Relaxed structures: Na3F2Cl

The F and Cl atoms of Na3F2Cl were arranged in different patterns on the sites that they share. All patterns used one cell of 12 atoms with 6 of these sites, and the atoms and the lattice relaxed.

Na3F2Cl (Immm), Immm order, relaxed in PBEsol:
{"group": "Immm", "cell": {"a": 3.475, "b": 5.166, "c": 10.547}, "sites": [["Cl", "2b", 0, 0.5, 0.5], ["F", "4j", 0, 0.5, 0.1674], ["Na", "2c", 0, 0, 0.5], ["Na", "4i", 0, 0, 0.1947]]}
